Relaxed structures: ScNi2

In ScNi2, one Sc atom in 8 was replaced by Ca, Ti or Hf. All runs used one cell of 24 atoms, in which the atoms and the lattice relaxed.

Ca substituting for Sc in ScNi2 (Fd-3m), 1 in 8, relaxed in PBEsol:
{"group": "P-43m", "cell": {"a": 6.842}, "sites": [["Ca", "1a", 0, 0, 0], ["Ni", "4e", 0.3756, 0.3756, 0.3756], ["Ni", "12i", 0.1283, 0.1283, 0.3811], ["Sc", "3c", 0, 0.5, 0.5], ["Sc", "4e", 0.2508, 0.2508, 0.7492]]}

Ca substituting for Sc in ScNi2 (Fd-3m), 1 in 8, relaxed in r2SCAN:
{"group": "P-43m", "cell": {"a": 6.881}, "sites": [["Ca", "1a", 0, 0, 0], ["Ni", "4e", 0.3756, 0.3756, 0.3756], ["Ni", "12i", 0.1284, 0.1284, 0.3814], ["Sc", "3c", 0, 0.5, 0.5], ["Sc", "4e", 0.251, 0.251, 0.749]]}

Ti substituting for Sc in ScNi2 (Fd-3m), 1 in 8, relaxed in PBEsol:
{"group": "P-43m", "cell": {"a": 6.787}, "sites": [["Ni", "4e", 0.3748, 0.3748, 0.3748], ["Ni", "12i", 0.1232, 0.1232, 0.3716], ["Sc", "3c", 0, 0.5, 0.5], ["Sc", "4e", 0.2479, 0.2479, 0.7521], ["Ti", "1a", 0, 0, 0]]}

Hf substituting for Sc in ScNi2 (Fd-3m), 1 in 8, relaxed in PBEsol:
{"group": "P-43m", "cell": {"a": 6.812}, "sites": [["Hf", "1a", 0, 0, 0], ["Ni", "4e", 0.3747, 0.3747, 0.3747], ["Ni", "12i", 0.1238, 0.1238, 0.3729], ["Sc", "3c", 0, 0.5, 0.5], ["Sc", "4e", 0.2527, 0.2527, 0.7473]]}
